Relaxed structures: In6AlAs4Sb3

In In6AlAs4Sb3, one In atom in 18 (site 3 of 6) was replaced by Mg, Sn or Pb. All runs used one cell of 42 atoms, in which the atoms and the lattice relaxed.

In6AlAs4Sb3 (Cm), relaxed in r2SCAN:
{"group": "Cm", "cell": {"a": 7.653, "b": 4.414, "c": 25.43, "beta": 95.74}, "sites": [["Al", "2a", 0.4652, 0, 0.3959], ["As", "2a", 0.0712, 0.5, 0.7132], ["As", "2a", 0.2144, 0.5, 0.1432], ["As", "2a", 0.2837, 0, 0.8509], ["As", "2a", 0.3586, 0.5, 0.5755], ["In", "2a", 0.0367, 0, 0.1103], ["In", "2a", 0.1059, 0.5, 0.8179], ["In", "2a", 0.1808, 0, 0.5424], ["In", "2a", 0.249, 0.5, 0.2474], ["In", "2a", 0.3182, 0, 0.955], ["In", "2a", 0.3934, 0.5, 0.6802], ["Sb", "2a", 0.1432, 0, 0.4297], ["Sb", "2a", 0.4303, 0, 0.2904], ["Sb", "2a", 0.4996, 0.5, 0.9983]]}

In6AlAs4Sb3 (Cm), relaxed in PBEsol:
{"group": "Cm", "cell": {"a": 7.617, "b": 4.396, "c": 25.319, "beta": 95.75}, "sites": [["Al", "2a", 0.0348, 0.5, 0.6041], ["As", "2a", 0.1414, 0, 0.4246], ["As", "2a", 0.2164, 0.5, 0.1492], ["As", "2a", 0.2857, 0, 0.8569], ["As", "2a", 0.4289, 0, 0.2868], ["In", "2a", 0.1066, 0, 0.3197], ["In", "2a", 0.1817, 0.5, 0.045], ["In", "2a", 0.251, 0, 0.7527], ["In", "2a", 0.3192, 0.5, 0.4576], ["In", "2a", 0.3942, 0, 0.1821], ["In", "2a", 0.4634, 0.5, 0.8898], ["Sb", "2a", 0.0004, 0, 0.0017], ["Sb", "2a", 0.0698, 0.5, 0.7096], ["Sb", "2a", 0.3568, 0.5, 0.5702]]}

In6AlAs4Sb3 (Cm), relaxed in r2SCAN+rVV10:
{"group": "Cm", "cell": {"a": 7.615, "b": 4.395, "c": 25.318, "beta": 95.75}, "sites": [["Al", "2a", 0.4653, 0, 0.396], ["As", "2a", 0.0711, 0.5, 0.7132], ["As", "2a", 0.2143, 0.5, 0.143], ["As", "2a", 0.2836, 0, 0.8507], ["As", "2a", 0.3586, 0.5, 0.5755], ["In", "2a", 0.0366, 0, 0.1102], ["In", "2a", 0.1059, 0.5, 0.8179], ["In", "2a", 0.1809, 0, 0.5425], ["In", "2a", 0.249, 0.5, 0.2472], ["In", "2a", 0.3183, 0, 0.9549], ["In", "2a", 0.3934, 0.5, 0.6803], ["Sb", "2a", 0.1433, 0, 0.4299], ["Sb", "2a", 0.4302, 0, 0.2904], ["Sb", "2a", 0.4995, 0.5, 0.9983]]}

Mg substituting for In (site 3 of 6) in In6AlAs4Sb3 (Cm), 1 in 18, relaxed in r2SCAN:
42
Lattice="6.5976 3.8098 0.0005 0 7.6196 0.0011 0 -2.5365 25.343" pbc="T T T"
In 0 0 2.773
In 2.199 3.809 2.769
In 4.398 7.619 2.77
As 2.199 1.27 3.624
As 0 5.079 3.623
As 4.397 5.08 3.625
In 2.2 1.269 6.256
In 0 5.078 6.254
In 4.398 5.079 6.257
Sb 0 2.539 7.389
Sb 4.4 2.539 7.389
Sb 2.198 6.349 7.389
Al 0 2.542 10.073
Al 4.401 2.538 10.073
Al 2.197 6.348 10.073
Sb 0 0.003 10.93
Sb 2.203 3.807 10.93
Sb 4.395 7.617 10.931
In 0 -0.026 13.809
In 2.176 3.824 13.809
In 4.422 7.634 13.81
As 2.2 1.271 14.617
As 4.399 5.081 14.618
As 0 5.08 14.65
In 2.2 1.273 17.303
Mg 0 5.083 17.27
In 4.399 5.083 17.303
As 4.417 2.532 18.036
As 0 2.565 18.036
As 2.181 6.342 18.037
In 0 2.527 20.645
In 4.383 2.554 20.645
In 2.215 6.363 20.645
As 0 -0.005 21.536
As 2.19 3.82 21.537
As 4.407 7.63 21.537
In 0 0.003 24.14
In 2.197 3.817 24.14
In 4.4 7.626 24.141
Sb 2.199 1.276 25.285
Sb -0.001 5.085 25.292
Sb 4.398 5.085 25.286

Mg substituting for In (site 3 of 6) in In6AlAs4Sb3 (Cm), 1 in 18, relaxed in PBEsol:
42
Lattice="6.5797 3.7998 0.0028 0 7.5995 0.0056 0 -2.5147 25.1876" pbc="T T T"
In 0.001 0.002 2.766
In 2.194 3.801 2.764
In 4.387 7.601 2.767
As 2.195 1.269 3.594
As 0.001 5.067 3.593
As 4.386 5.068 3.597
In 2.194 1.271 6.216
In 0.001 5.07 6.215
In 4.386 5.071 6.219
Sb 0 2.537 7.344
Sb 4.389 2.536 7.344
Sb 2.192 6.336 7.347
Al 0 2.543 10.018
Al 4.389 2.538 10.018
Al 2.19 6.338 10.02
Sb 0 0.011 10.869
Sb 2.197 3.804 10.87
Sb 4.382 7.603 10.873
In -0.001 -0.015 13.73
In 2.171 3.822 13.732
In 4.408 7.622 13.734
As 2.193 1.276 14.524
As 4.386 5.076 14.527
As -0.001 5.075 14.559
In 2.193 1.28 17.2
Mg -0.001 5.08 17.178
In 4.386 5.079 17.203
As 4.401 2.537 17.919
As -0.001 2.563 17.918
As 2.178 6.337 17.922
In 0 2.53 20.524
In 4.368 2.56 20.525
In 2.211 6.36 20.528
As 0 0.003 21.398
As 2.182 3.822 21.402
As 4.398 7.622 21.404
In 0 0.019 23.997
In 2.191 3.822 24
In 4.389 7.622 24.003
Sb 2.194 1.286 25.133
Sb 0 5.087 25.143
Sb 4.386 5.086 25.135

Mg substituting for In (site 3 of 6) in In6AlAs4Sb3 (Cm), 1 in 18, relaxed in r2SCAN+rVV10:
42
Lattice="6.5678 3.7928 0.0008 0 7.5856 0.0015 0 -2.5236 25.2306" pbc="T T T"
In 0.001 0 2.762
In 2.19 3.792 2.758
In 4.379 7.585 2.759
As 2.191 1.265 3.607
As 0.001 5.056 3.605
As 4.378 5.057 3.608
In 2.19 1.265 6.228
In 0 5.057 6.226
In 4.378 5.058 6.229
Sb 0 2.53 7.358
Sb 4.38 2.529 7.358
Sb 2.188 6.322 7.359
Al 0 2.533 10.031
Al 4.381 2.529 10.031
Al 2.187 6.321 10.032
Sb 0 0.006 10.886
Sb 2.193 3.792 10.887
Sb 4.375 7.585 10.887
In 0 -0.024 13.75
In 2.166 3.809 13.75
In 4.401 7.602 13.751
As 2.189 1.267 14.552
As 0 5.06 14.588
As 4.378 5.06 14.553
In 2.189 1.268 17.225
Mg 0 5.061 17.196
In 4.378 5.061 17.226
As 4.398 2.521 17.953
As 0 2.555 17.952
As 2.169 6.314 17.953
In 0 2.515 20.552
In 4.363 2.542 20.552
In 2.205 6.335 20.552
As 0 -0.006 21.437
As 2.18 3.803 21.438
As 4.388 7.596 21.438
In 0.001 0.004 24.03
In 2.187 3.801 24.031
In 4.38 7.592 24.032
Sb 2.19 1.271 25.175
Sb -0.001 5.063 25.183
Sb 4.379 5.062 25.176

Mg substituting for In (site 3 of 6) in In6AlAs4Sb3 (Cm), 1 in 18, relaxed in HSE06:
42
Lattice="6.6006 3.8121 0.0005 0 7.6243 0.0011 0 -2.5379 25.2922" pbc="T T T"
In 0 0 2.774
In 2.201 3.812 2.77
In 4.4 7.624 2.771
As 2.201 1.271 3.626
As 0 5.082 3.625
As 4.4 5.083 3.627
In 2.201 1.271 6.262
In 0 5.082 6.26
In 4.4 5.083 6.263
Sb 0 2.542 7.366
Sb 4.402 2.542 7.366
Sb 2.199 6.354 7.367
Al 0 2.545 10.047
Al 4.403 2.541 10.047
Al 2.198 6.353 10.048
Sb 0 0.005 10.895
Sb 2.203 3.811 10.895
Sb 4.397 7.623 10.896
In 0 -0.023 13.768
In 2.179 3.826 13.769
In 4.421 7.638 13.769
As 2.2 1.273 14.578
As 0 5.085 14.601
As 4.4 5.085 14.578
Mg 0 5.085 17.229
In 2.2 1.273 17.265
In 4.4 5.085 17.265
As 4.415 2.536 17.997
As 0 2.562 17.996
As 2.185 6.348 17.997
In 0 2.528 20.608
In 4.385 2.554 20.609
In 2.215 6.366 20.609
As 0 -0.006 21.497
As 2.191 3.821 21.498
As 4.409 7.633 21.499
In 0.001 0.001 24.105
In 2.198 3.818 24.105
In 4.402 7.629 24.106
Sb 2.2 1.275 25.238
Sb 0 5.087 25.245
Sb 4.401 5.087 25.238

Sn substituting for In (site 3 of 6) in In6AlAs4Sb3 (Cm), 1 in 18, relaxed in r2SCAN:
42
Lattice="6.6644 3.8467 0.0004 0 7.6933 0.0009 -0.0001 -2.5616 25.1569" pbc="T T T"
In 0 0 2.792
In 2.221 3.847 2.799
In 4.443 7.694 2.799
As 2.221 1.282 3.585
As 0 5.13 3.589
As 4.443 5.128 3.586
In 2.221 1.283 6.22
In 0 5.13 6.226
In 4.443 5.129 6.221
Sb 0 2.563 7.292
Sb 4.44 2.566 7.292
Sb 2.223 6.412 7.293
Al 0 2.561 9.949
Al 4.44 2.566 9.949
Al 2.224 6.413 9.949
Sb 0 -0.007 10.798
Sb 2.216 3.85 10.798
Sb 4.448 7.696 10.799
In 0 0.019 13.641
In 2.237 3.838 13.641
In 4.427 7.685 13.641
As 2.222 1.283 14.444
As 4.443 5.13 14.445
As 0 5.129 14.46
In 2.222 1.286 17.076
Sn 0 5.132 17.112
In 4.443 5.132 17.077
As 0 2.568 17.947
As 4.443 2.566 17.947
As 2.221 6.413 17.948
In 0 2.582 20.641
In 4.456 2.56 20.641
In 2.209 6.407 20.641
As 0 0.012 21.397
As 2.23 3.845 21.398
As 4.435 7.691 21.398
In 0 0.007 24.054
In 2.225 3.849 24.055
In 4.44 7.696 24.055
Sb 2.221 1.286 25.112
Sb 0 5.133 25.103
Sb 4.443 5.133 25.112

Sn substituting for In (site 3 of 6) in In6AlAs4Sb3 (Cm), 1 in 18, relaxed in PBEsol:
42
Lattice="6.6351 3.8295 0.0007 0 7.6589 0.0013 0 -2.5487 25.0435" pbc="T T T"
In 0 -0.001 2.78
In 2.211 3.83 2.788
In 4.424 7.659 2.789
As 2.211 1.276 3.565
As 0 5.107 3.57
As 4.424 5.105 3.565
In 2.211 1.277 6.19
In 0 5.108 6.197
In 4.425 5.107 6.19
Sb 0 2.553 7.257
Sb 4.421 2.555 7.257
Sb 2.215 6.385 7.258
Al 0 2.55 9.906
Al 4.42 2.556 9.905
Al 2.216 6.386 9.906
Sb 0 -0.006 10.751
Sb 2.206 3.834 10.751
Sb 4.43 7.663 10.751
In 0 0.02 13.578
In 2.227 3.823 13.578
In 4.408 7.652 13.579
As 2.212 1.279 14.375
As 0 5.107 14.385
As 4.423 5.108 14.376
In 2.211 1.281 16.999
Sn 0 5.11 17.032
In 4.423 5.111 17
As 0 2.556 17.87
As 4.422 2.557 17.87
As 2.213 6.386 17.871
In 4.437 2.548 20.551
In 0 2.573 20.551
In 2.197 6.378 20.551
As 0 0.014 21.303
As 2.221 3.827 21.303
As 4.414 7.657 21.304
In 0 0.009 23.947
In 2.215 3.833 23.948
In 4.42 7.662 23.949
Sb 2.211 1.281 25.004
Sb 0 5.111 24.992
Sb 4.423 5.111 25.004

Sn substituting for In (site 3 of 6) in In6AlAs4Sb3 (Cm), 1 in 18, relaxed in r2SCAN+rVV10:
42
Lattice="6.6336 3.8282 0.0007 0 7.6564 0.0013 0 -2.548 25.0479" pbc="T T T"
In 0 0 2.775
In 2.211 3.829 2.781
In 4.423 7.657 2.782
As 2.211 1.276 3.567
As 0 5.105 3.572
As 4.423 5.104 3.568
In 2.211 1.277 6.192
In 0 5.106 6.199
In 4.423 5.105 6.193
Sb 0 2.551 7.262
Sb 4.42 2.554 7.262
Sb 2.214 6.382 7.262
Al 0 2.549 9.91
Al 4.419 2.555 9.91
Al 2.215 6.383 9.911
Sb 0 -0.006 10.757
Sb 2.206 3.832 10.756
Sb 4.428 7.66 10.757
In 0 0.018 13.587
In 2.226 3.822 13.587
In 4.408 7.65 13.587
As 2.211 1.278 14.383
As 0 5.105 14.4
As 4.422 5.106 14.384
In 2.211 1.281 17.005
Sn 0 5.108 17.045
In 4.422 5.109 17.006
As 0 2.55 17.87
As 4.416 2.558 17.869
As 2.217 6.387 17.87
In 4.433 2.55 20.547
In 0 2.569 20.548
In 2.2 6.378 20.547
As 0 0.011 21.303
As 2.218 3.828 21.304
As 4.415 7.656 21.304
In 0 0.008 23.945
In 2.214 3.832 23.946
In 4.42 7.66 23.947
Sb 2.211 1.281 25.002
Sb 0 5.109 24.994
Sb 4.423 5.109 25.002

Sn substituting for In (site 3 of 6) in In6AlAs4Sb3 (Cm), 1 in 18, relaxed in HSE06:
42
Lattice="6.6471 3.8412 -0.0009 0 7.6824 -0.0017 -0.0001 -2.5664 25.2323" pbc="T T T"
In 0 -0.003 2.795
In 2.216 3.84 2.797
In 4.432 7.681 2.796
As 2.215 1.28 3.605
As 0 5.121 3.607
As 4.432 5.121 3.604
In 2.216 1.278 6.243
In 0 5.12 6.246
In 4.432 5.12 6.242
Sb 0 2.559 7.31
Sb 4.43 2.561 7.311
Sb 2.217 6.402 7.31
Al 0 2.557 9.967
Al 4.429 2.561 9.968
Al 2.218 6.402 9.967
Sb 0 -0.004 10.82
Sb 2.212 3.844 10.82
Sb 4.435 7.685 10.819
In 0 0.017 13.661
In 2.231 3.831 13.661
In 4.416 7.672 13.66
As 2.216 1.28 14.491
As 0 5.123 14.496
As 4.431 5.122 14.49
In 2.216 1.275 17.132
In 4.431 5.117 17.131
Sn 0 5.114 17.159
As 0 2.549 18.007
As 4.43 2.56 18.006
As 2.217 6.401 18.005
In 4.441 2.548 20.691
In 0 2.564 20.692
In 2.205 6.389 20.69
As 0 0 21.48
As 2.221 3.832 21.478
As 4.425 7.673 21.477
In 0 -0.006 24.135
In 2.217 3.833 24.133
In 4.43 7.675 24.132
Sb 2.215 1.275 25.191
Sb 0 5.115 25.186
Sb 4.432 5.116 25.19

Pb substituting for In (site 3 of 6) in In6AlAs4Sb3 (Cm), 1 in 18, relaxed in r2SCAN:
42
Lattice="6.6606 3.8447 0.0003 0.0001 7.6894 0.0006 -0.0002 -2.5611 25.2851" pbc="T T T"
In 0 0 2.806
In 2.22 3.845 2.794
In 4.44 7.689 2.794
As 2.222 1.282 3.617
As 0 5.124 3.615
As 4.438 5.127 3.618
In 2.221 1.282 6.256
In 0 5.124 6.253
In 4.439 5.127 6.256
Sb 0 2.562 7.322
Sb 4.442 2.563 7.322
Sb 2.218 6.408 7.322
Al 0 2.563 9.984
Al 4.442 2.561 9.984
Al 2.218 6.406 9.984
Sb 0 0 10.833
Sb 2.222 3.842 10.832
Sb 4.439 7.687 10.832
In 0 0.016 13.68
In 2.235 3.836 13.679
In 4.426 7.681 13.68
As 2.22 1.282 14.523
As 0 5.125 14.458
As 4.44 5.126 14.523
In 2.22 1.285 17.169
Pb 0 5.129 17.235
In 4.441 5.129 17.169
As 0 2.444 18.073
As 4.334 2.627 18.073
As 2.327 6.471 18.074
In 0 2.549 20.734
In 4.425 2.575 20.735
In 2.235 6.42 20.735
As 0 -0.012 21.542
As 2.208 3.855 21.541
As 4.453 7.7 21.542
In 0 -0.002 24.189
In 2.215 3.852 24.189
In 4.446 7.697 24.189
Sb 2.22 1.285 25.241
Sb 4.44 5.13 25.241
Sb 0 -2.559 25.258

Pb substituting for In (site 3 of 6) in In6AlAs4Sb3 (Cm), 1 in 18, relaxed in PBEsol:
42
Lattice="6.6339 3.8282 0.0006 0 7.6564 0.0012 0 -2.5481 25.1527" pbc="T T T"
In 0 0 2.791
In 2.212 3.828 2.782
In 4.423 7.656 2.782
As 2.214 1.277 3.594
As 0 5.101 3.593
As 4.421 5.105 3.594
In 2.213 1.279 6.222
In 0 5.104 6.221
In 4.421 5.107 6.223
Sb 0 2.552 7.284
Sb 4.424 2.554 7.284
Sb 2.21 6.382 7.284
Al 0 2.554 9.937
Al 4.424 2.552 9.937
Al 2.21 6.381 9.937
Sb 0 0.001 10.781
Sb 2.212 3.828 10.78
Sb 4.422 7.656 10.78
In 0 0.018 13.614
In 2.226 3.822 13.613
In 4.407 7.65 13.613
As 2.211 1.278 14.438
As 0 5.104 14.381
As 4.422 5.106 14.439
In 2.211 1.281 17.071
Pb 0 5.109 17.137
In 4.423 5.11 17.072
As 0 2.448 17.977
As 4.328 2.61 17.977
As 2.305 6.438 17.978
In 0 2.543 20.632
In 4.411 2.562 20.632
In 2.222 6.39 20.632
As 0 -0.009 21.427
As 2.201 3.837 21.427
As 4.432 7.665 21.428
In 0 0 24.063
In 2.206 3.836 24.064
In 4.427 7.664 24.064
Sb 2.212 1.28 25.111
Sb 0 5.11 25.127
Sb 4.422 5.109 25.112

Pb substituting for In (site 3 of 6) in In6AlAs4Sb3 (Cm), 1 in 18, relaxed in r2SCAN+rVV10:
42
Lattice="6.6304 3.8272 0.0004 0 7.6545 0.0007 0 -2.5493 25.1642" pbc="T T T"
In 0 0 2.793
In 2.211 3.827 2.779
In 4.42 7.654 2.779
As 2.213 1.277 3.595
As 0 5.1 3.593
As 4.418 5.104 3.596
In 2.212 1.278 6.223
In 0 5.102 6.22
In 4.419 5.105 6.223
Sb 0 2.552 7.288
Sb 4.422 2.553 7.287
Sb 2.209 6.38 7.288
Al 0 2.553 9.94
Al 4.422 2.551 9.94
Al 2.209 6.378 9.94
Sb 0 0.001 10.786
Sb 2.211 3.826 10.784
Sb 4.419 7.653 10.785
In 0 0.015 13.62
In 2.223 3.821 13.619
In 4.407 7.648 13.619
As 0 5.102 14.396
As 2.21 1.277 14.453
As 4.42 5.104 14.453
In 2.21 1.279 17.086
In 4.42 5.106 17.086
Pb 0 5.106 17.16
As 0 2.432 17.985
As 4.314 2.615 17.986
As 2.316 6.442 17.986
In 0 2.536 20.635
In 4.405 2.562 20.635
In 2.225 6.389 20.636
As 0 -0.013 21.434
As 2.197 3.836 21.434
As 4.433 7.664 21.434
In 0 -0.004 24.07
In 2.204 3.834 24.07
In 4.426 7.661 24.07
Sb 2.21 1.278 25.12
Sb 0 5.106 25.14
Sb 4.42 5.106 25.12

Pb substituting for In (site 3 of 6) in In6AlAs4Sb3 (Cm), 1 in 18, relaxed in HSE06:
42
Lattice="6.6506 3.8402 -0.0001 0 7.6803 -0.0001 -0.0001 -2.5605 25.3088" pbc="T T T"
In 0 0 2.807
In 2.217 3.84 2.794
In 4.433 7.68 2.793
As 2.219 1.281 3.623
As 0 5.118 3.619
As 4.432 5.121 3.623
In 2.218 1.281 6.264
In 0 5.118 6.259
In 4.432 5.121 6.264
Sb 0 2.56 7.324
Sb 4.436 2.56 7.324
Sb 2.214 6.4 7.324
Al 0 2.562 9.985
Al 4.436 2.559 9.985
Al 2.214 6.399 9.985
Sb 0 0.004 10.834
Sb 2.22 3.838 10.834
Sb 4.43 7.679 10.834
In 0 0.016 13.678
In 2.23 3.832 13.678
In 4.42 7.672 13.678
As 2.217 1.28 14.537
As 0 5.121 14.463
As 4.434 5.12 14.537
In 2.217 1.279 17.189
Pb 0 5.12 17.243
In 4.434 5.119 17.189
As 0 2.44 18.099
As 4.329 2.62 18.099
As 2.322 6.46 18.099
In 0 2.541 20.757
In 4.418 2.569 20.758
In 2.233 6.409 20.757
As 0 -0.014 21.571
As 2.204 3.847 21.571
As 4.446 7.687 21.571
In 0 -0.008 24.218
In 2.21 3.843 24.218
In 4.44 7.683 24.218
Sb 2.217 1.28 25.269
Sb 0 5.12 25.288
Sb 4.434 5.12 25.269
